Crystal record: Ga5NPAs3 (Cm)

The starting structure is that of GaAs (F-43m), with 1/5 of the As replaced by P and 1/5 of the As replaced by N in one ordered arrangement.

Method
The geometry is from HSE06 (420 eV cutoff) under symmetry constraints. Single-point runs followed with r2SCAN+D3(BJ)+SOC. Values from r2SCAN follow a separate relaxation.

Computing times, on virtual CPUs of a shared AMD EPYC server
Method | k-points | One run
HSE06 | 7×7×7 | 78 s on 12 CPUs
r2SCAN | 7×7×7 | 2.4 min on 2 CPUs
r2SCAN+D3(BJ)+SOC | 7×7×7 | 2.5 min on 4 CPUs
HSEsol | 4×4×4 | 64 s on 2 CPUs
One run is the wall time to compute the 10-atom cell from scratch, at fixed geometry with those k-points, plus any analysis of its bands, orbitals and charges, which differs between methods.

The formation energy's elemental references include orthorhombic P.

Structure
The crystal is monoclinic (Cm). Its primitive cell in fractional coordinates:
a, b, c = 3.831, 6.615, 8.473 Å; α, β, γ = 83.13°, 76.94°, 106.83°
N 0.6448 0.8448 0.5552
P 0.8668 0.6605 0.9269
Ga 0.9944 0.9955 0.0067
Ga 0.7744 0.1424 0.5935
Ga 0.6195 0.4256 0.1866
Ga 0.4332 0.6307 0.7643
Ga 0.1805 0.805 0.4439
As 0.4375 0.0471 0.1721
As 0.2509 0.2436 0.7418
As 0.0479 0.4547 0.359

Properties
Property | Method and value
Band gap (eV) | HSE06 gives 0.60, r2SCAN gives 0.26, r2SCAN+D3(BJ)+SOC gives 0.20
Formation energy (eV/atom) | HSE06 gives −0.353, r2SCAN gives −0.376
Volume per atom (Å³) | HSE06 gives 19.62, r2SCAN gives 19.52

Stability
At 0 K, PBEsol in a DFT program finds no imaginary vibration at the zone centre.